Computed properties of La2Au4HgGe (R-3m)

The starting structure is that of LaAu2Tl (Fm-3m), with Tl replaced by equal parts of Hg and Ge in one ordered arrangement.

PBEsol: plane-wave DFT (VASP), gave the structure

Computing times, on virtual CPUs of a shared server
Method | k-points | One run
PBEsol (VASP) | 8×8×8 | 2.7 min on 6 CPUs
One run is the wall time to compute the 8-atom cell from scratch, at fixed geometry with those k-points, plus any analysis of its bands, orbitals and charges, which differs between methods.

A machine-learned potential finds that this structure, once disturbed, distorts and gains at least 41 meV per atom. The density of states is a broadened average over interpolated bands, and can be 20% or more from the value at the Fermi level itself. The k-mesh alone can make changes of about 3% in the density of states, so its trend here is hardly resolved.

Formation energy (eV/atom): PBEsol gives −0.591
Volume per atom (Å³): PBEsol gives 21.92
Density of states at E_F (states/eV per atom): PBEsol gives 0.44

It has no band gap in PBEsol. The machine-learned potential SevenNet-l3i5 has no result, as it relaxes the crystal to another structure.

{"space_group": "R-3m (No. 166, hexagonal axes)", "abc_angstrom": [5.024, 5.024, 24.069], "angles": [90, 90, 120], "sites": [["Ge", "3b", 0, 0, 0.5], ["La", "6c", 0, 0, 0.2508], ["Au", "6c", 0, 0, 0.125], ["Au", "6c", 0, 0, 0.3813], ["Hg", "3a", 0, 0, 0]]}